Crystal record: Ba2CoZnSe6 (Fm-3m)

This crystal was built from Ba2IrZnO6 (Fm-3m) by replacing O by Se, then replacing Ir by Co.

VASP relaxed the cell in r2SCAN, with PBE PAW potentials (Co, Zn, Se, Ba_sv_GW), a 520 eV cutoff, Gaussian smearing of 0.1 eV. A copy was also relaxed with PBEsol (GPAW) and the machine-learned potential MACE-MPA-0.

Computing times, on virtual CPUs of a shared Intel Xeon server
Method | k-points | One run
r2SCAN (VASP) | 5×5×5 | not given
PBEsol (GPAW) | 5×5×5 | 2.7 min on 2 CPUs
MACE-MPA-0 | n/a | under 1 s on 1 CPU
PBEsol+DMFT (w2dynamics) | 6×6×6 | not given
One run is the wall time to compute the 10-atom cell from scratch, at fixed geometry with those k-points, plus any analysis of its bands, orbitals and charges, which differs between methods. DMFT's k-points and times are for primitive cells, which can have fewer atoms, and one run covers its bands and all the iterations of its loop.

A machine-learned potential finds that this structure, once disturbed, distorts and gains at least 100 meV per atom. r2SCAN tends to overstate a metal's moments. The spins were started parallel, and another order may lie lower.

The crystal is cubic (Fm-3m). Its primitive cell in extended XYZ format, in Å:
10
Lattice="0 4.975 4.975 4.975 0 4.975 4.975 4.975 0" pbc="T T T"
Se 2.561 4.975 4.975
Se 7.389 4.975 4.975
Se 4.975 2.561 4.975
Se 4.975 7.389 4.975
Se 4.975 4.975 2.561
Se 4.975 4.975 7.389
Zn 0 0 0
Ba 2.488 2.488 2.488
Ba 7.463 7.463 7.463
Co 4.975 4.975 4.975

Property | r2SCAN | PBEsol | MACE-MPA-0
Formation energy (eV/atom) | −0.919 | −0.799 | −0.803
Spin moment per atom (μB) | 0.14 | 0.15 | n/a
Volume per atom (Å³) | 24.63 | 23.67 | 24.99
Bulk modulus (GPa) | n/a | n/a | 48

It has no band gap in r2SCAN, and the states at the Fermi level are mainly Se p and Co d. The hybrid HSE06 in the program VASP has no result, as it failed a test of convergence. Dynamical mean-field theory (PBEsol+DMFT in w2dynamics; U = 7.3 eV and J = 0.88 eV on Co d; a static U of 3 eV on Se p) describes the paramagnet at 600 K. Such results depend on U and J, and some true Mott insulators stay metals. The paramagnet is a Fermi liquid. It has a mass enhancement of 1.4 and unscreened d moments of up to 0.8 μB.

At 0 K, MACE-MPA-0 finds it unstable, with imaginary vibration at the zone centre (down to 58i cm⁻¹).